Sr2GeAl7 (P-4m2)

This crystal was derived from Sr2GaAl7 (P-4m2) by replacing Ga by Ge.

Method
Structure relaxed by PBEsol in our DFT code. Relaxed separately: the machine-learned potential SevenNet-0.

Computing times, on virtual CPUs of a shared AMD EPYC server
Method | k-points | One run
PBEsol (our DFT code) | 7×7×3 | 17 s on 1 CPU
r2SCAN (our DFT code) | 7×7×3 | 30 s on 1 CPU
mBEEF (VASP) | 7×7×3 | not given
HSE06 (our DFT code) | 7×7×3 | 55 s on 4 CPUs
HSE12 (our DFT code) | 7×7×3 | 54 s on 4 CPUs
SevenNet-0 | n/a | under 1 s on 1 CPU
One run is the wall time to compute the 10-atom cell from scratch, at fixed geometry with those k-points, plus any analysis of its bands, orbitals and charges, which differs between methods.

PBEsol: This metal's shear constants change too much with the k-mesh or smearing to give. The resistivity is only the part that phonons cause in a perfect, ordered crystal, by the Boltzmann equation with harmonic phonons and no thermal expansion. In tests, half of 74 compounds measured 1.1 to 2 times r2SCAN's value, or 1.2 to 2.1 times PBEsol's, in part from their defects. A quarter measured more, carbides often several times as much, and a few about a third less than was computed. The mean over directions is the inverse of the mean conductivity, and is near a polycrystal's value.

Properties
Property | Method and value
Formation energy (eV/atom) | PBEsol gives −0.225, SevenNet-0 gives −0.256
Volume per atom (Å³) | PBEsol gives 21.85, SevenNet-0 gives 22.34
Resistivity from phonons at 300 K (mean over directions), in μΩ cm | PBEsol gives 26.7
Bulk modulus (GPa) | SevenNet-0 gives 50

It has no band gap in PBEsol. It has none in HSE06 or HSE12 either.

Stability
At 0 K, PBEsol finds no imaginary vibration in a supercell of 180 atoms, though SevenNet-0 finds it unstable, with imaginary vibration in a supercell of 40 atoms (down to 27i cm⁻¹).

Structure
The crystal is tetragonal (P-4m2). Its primitive cell in extended XYZ format, in Å:
10
Lattice="4.4766 0 0 0 4.4766 0 0 0 10.9021" pbc="T T T"
Al 2.238 2.238 0
Al 2.238 2.238 5.451
Al 0 0 5.451
Al 0 2.238 6.916
Al 2.238 0 3.986
Al 0 2.238 9.505
Al 2.238 0 1.397
Ge 0 0 0
Sr 0 2.238 2.696
Sr 2.238 0 8.206